Relaxed structures: Ta5Pt

Films of Ta5Pt with (010) faces were cut to different thicknesses. Each has the bulk's composition, and bare surfaces. Indices refer to the conventional cell of the ordered crystal (Cmmm). On the cubic axes of the simpler crystal in which Ta and Pt aren't told apart, (010) is of the type {110}. The in-plane lattice was held at the bulk's, and all atoms relaxed.

Ta5Pt (Cmmm), relaxed in r2SCAN+D3(BJ)-ATM:
{"group": "Cmmm", "cell": {"a": 3.339, "b": 13.521, "c": 4.594}, "sites": [["Pt", "2c", 0, 0.5, 0.5], ["Ta", "2a", 0, 0, 0], ["Ta", "4i", 0, 0.3339, 0], ["Ta", "4j", 0, 0.1649, 0.5]]}

The (010) surface of Ta5Pt (Cmmm), 6.7 Å film, relaxed in r2SCAN:
6
Lattice="4.6057 0 0 0 3.3477 0 0 0 17.4753" pbc="T T F"
Ta 0 0 6.534
Ta 2.303 1.674 6.556
Pt 2.303 0 8.738
Ta 0 1.674 8.738
Ta 0 0 10.942
Ta 2.303 1.674 10.919

The (010) surface of Ta5Pt (Cmmm), 6.7 Å film, relaxed in PBEsol:
6
Lattice="4.5759 0 0 0 3.3274 0 0 0 17.4753" pbc="T T F"
Ta 0 0 6.549
Ta 2.288 1.664 6.567
Pt 2.288 0 8.738
Ta 0 1.664 8.738
Ta 0 0 10.926
Ta 2.288 1.664 10.908

The (010) surface of Ta5Pt (Cmmm), 6.7 Å film, relaxed in r2SCAN+D3(BJ)-ATM:
6
Lattice="4.5945 0 0 0 3.3394 0 0 0 17.4753" pbc="T T F"
Ta 0 0 6.533
Ta 2.297 1.67 6.556
Pt 2.297 0 8.738
Ta 0 1.67 8.738
Ta 0 0 10.942
Ta 2.297 1.67 10.92

The (010) surface of Ta5Pt (Cmmm), 13.5 Å film, relaxed in r2SCAN+D3(BJ)-ATM:
12
Lattice="4.5945 0 0 0 3.3394 0 0 0 24.211" pbc="T T F"
Ta 0 0 6.528
Ta 2.297 1.67 6.567
Pt 2.297 0 8.732
Ta 0 1.67 8.7
Ta 0 0 10.968
Ta 2.297 1.67 10.968
Ta 2.297 0 13.243
Ta 0 1.67 13.243
Ta 0 0 15.511
Pt 2.297 1.67 15.479
Ta 2.297 0 17.645
Ta 0 1.67 17.683

The (010) surface of Ta5Pt (Cmmm), 20.2 Å film, relaxed in r2SCAN:
18
Lattice="4.6057 0 0 0 3.3477 0 0 0 30.9467" pbc="T T F"
Ta 0 0 6.498
Ta 2.303 1.674 6.525
Pt 2.303 0 8.703
Ta 0 1.674 8.669
Ta 0 0 10.943
Ta 2.303 1.674 10.943
Ta 2.303 0 13.239
Ta 0 1.674 13.224
Ta 0 0 15.473
Pt 2.303 1.674 15.473
Ta 2.303 0 17.707
Ta 0 1.674 17.723
Ta 0 0 20.004
Ta 2.303 1.674 20.003
Pt 2.303 0 22.244
Ta 0 1.674 22.277
Ta 0 0 24.448
Ta 2.303 1.674 24.422

The (010) surface of Ta5Pt (Cmmm), 20.2 Å film, relaxed in PBEsol:
18
Lattice="4.5759 0 0 0 3.3274 0 0 0 30.9467" pbc="T T F"
Ta 0 0 6.543
Ta 2.288 1.664 6.581
Ta 0 1.664 8.704
Pt 2.288 0 8.753
Ta 0 0 10.97
Ta 2.288 1.664 10.968
Ta 0 1.664 13.238
Ta 2.288 0 13.251
Ta 0 0 15.473
Pt 2.288 1.664 15.473
Ta 2.288 0 17.695
Ta 0 1.664 17.708
Ta 0 0 19.977
Ta 2.288 1.664 19.978
Pt 2.288 0 22.194
Ta 0 1.664 22.243
Ta 0 0 24.404
Ta 2.288 1.664 24.366

The (010) surface of Ta5Pt (Cmmm), 20.2 Å film, relaxed in r2SCAN+D3(BJ)-ATM:
18
Lattice="4.5945 0 0 0 3.3394 0 0 0 30.9467" pbc="T T F"
Ta 0 0 6.513
Ta 2.297 1.67 6.536
Pt 2.297 0 8.716
Ta 0 1.67 8.684
Ta 0 0 10.952
Ta 2.297 1.67 10.952
Ta 2.297 0 13.244
Ta 0 1.67 13.229
Ta 0 0 15.473
Pt 2.297 1.67 15.473
Ta 2.297 0 17.703
Ta 0 1.67 17.718
Ta 0 0 19.994
Ta 2.297 1.67 19.995
Pt 2.297 0 22.23
Ta 0 1.67 22.263
Ta 0 0 24.433
Ta 2.297 1.67 24.411
